Trigonal Ca2In6Cd from first principles

This crystal was modelled from Sr2In6Sn (P-3m1) by replacing Sn by Si, then replacing Si by Cd, then replacing Sr by Ca.

Method
Our DFT code relaxed the cell in PBEsol, with our DFT code's soft PAW datasets, plane waves to 420 eV, Gaussian smearing of 0.1 eV. A copy was also relaxed with the hybrid HSE06 (our DFT code) and the machine-learned potential MACE-MPA-0.

Computing times, on virtual CPUs of a shared AMD EPYC server
Method | k-points | One run
PBEsol (our DFT code) | 6×6×5 | 38 s on 1 CPU
r2SCAN (our DFT code) | 6×6×5 | 46 s on 1 CPU
OFR2 (VASP) | 6×6×5 | not given
HSE06 (our DFT code) | 6×6×5 | 49 s on 8 CPUs
MACE-MPA-0 | n/a | under 1 s on 1 CPU
One run is the wall time to compute the 9-atom cell from scratch, at fixed geometry with those k-points, plus any analysis of its bands, orbitals and charges, which differs between methods.

PBEsol: This metal's shear constants change too much with the k-mesh or smearing to give. HSE06 tends to make a metal's bands too wide and its moments too large, so a GGA is often nearer to measurement. The density of states is a broadened average over interpolated bands, and can be 20% or more from the value at the Fermi level itself.

Structure
The crystal is trigonal (P-3m1). Its primitive cell in fractional coordinates:
a, b, c = 6.402, 6.402, 6.546 Å; α, β, γ = 90°, 90°, 120°
Ca 0.3333 0.6667 0.1289
Ca 0.6667 0.3333 0.8711
In 0.176 0.824 0.6744
In 0.824 0.176 0.3256
In 0.176 0.3521 0.6744
In 0.824 0.6479 0.3256
In 0.6479 0.824 0.6744
In 0.3521 0.176 0.3256
Cd 0 0 0

Stability
At 0 K, PBEsol finds no imaginary vibration at the zone centre, though MACE-MPA-0 finds a vibration that is very soft or unstable.

Properties
Property | Method and value
Formation energy (eV/atom) | PBEsol gives −0.295, HSE06 gives −0.297, MACE-MPA-0 gives −0.260
Volume per atom (Å³) | PBEsol gives 25.82, HSE06 gives 26.95, MACE-MPA-0 gives 27.47
Bulk modulus (GPa) | PBEsol gives 45, MACE-MPA-0 gives 37
Density of states at E_F (states/eV per atom) | PBEsol gives 0.39, HSE06 gives 0.33

It has no band gap in PBEsol, and the states at the Fermi level are mainly In p. It has none in HSE06 either.